Relaxed structures: LaYAl2O6

In LaYAl2O6, every Al atom was replaced by Sc, Ga or Lu. Each began in the structure of LaYAl2O6, and the atoms and the lattice relaxed within its symmetry.

LaYSc2O6 (P4/mmm), held on the lattice of LaYAl2O6, relaxed in PBEsol:
{"group": "P4/mmm", "cell": {"a": 3.725, "c": 7.446}, "sites": [["La", "1d", 0.5, 0.5, 0.5], ["O", "1a", 0, 0, 0], ["O", "1b", 0, 0, 0.5], ["O", "4i", 0, 0.5, 0.2403], ["Sc", "2g", 0, 0, 0.2478], ["Y", "1c", 0.5, 0.5, 0]]}
